Crystal record: NaLaGa4 (Amm2)

This crystal was built from NaLaIn4 (Pm; itself made from CaSb2 by substitution) by replacing In by Ga.

How was it computed?
PBEsol: plane-wave DFT (VASP), gave the structure
PET-MAD-S 1.6: machine-learned potential, relaxed for itself

Computing times, on virtual CPUs of a shared server
Method | k-points | One run
PBEsol (VASP) | 8×7×8 | 4 min on 2 CPUs
PET-MAD-S 1.6 | n/a | under 1 s on 1 CPU
One run is the wall time to compute the 6-atom cell from scratch, at fixed geometry with those k-points, plus any analysis of its bands, orbitals and charges, which differs between methods.

The density of states is a broadened average over interpolated bands, and can be 20% or more from the value at the Fermi level itself.

Where are the atoms?
The crystal is orthorhombic (Amm2). Its primitive cell in fractional coordinates:
a, b, c = 4.235, 4.546, 6.903 Å; α, β, γ = 90°, 107.86°, 90°
Na 0.4073 0 0.3146
Ga 0.7522 0 0.0045
Ga 0.2567 0.5 0.0134
Ga 0.1226 0 0.7452
Ga 0.8765 0.5 0.253
La 0.5847 0.5 0.6694

What is known of its stability?
At 0 K, PET-MAD-S 1.6 finds almost no stiffness against one strain.

What does the calculation predict?
Property | Method and value
Formation energy (eV/atom) | PBEsol gives −0.300, PET-MAD-S 1.6 gives −0.368
Volume per atom (Å³) | PBEsol gives 21.08, PET-MAD-S 1.6 gives 21.61
Density of states at E_F (states/eV per atom) | PBEsol gives 0.38

It has no band gap in PBEsol.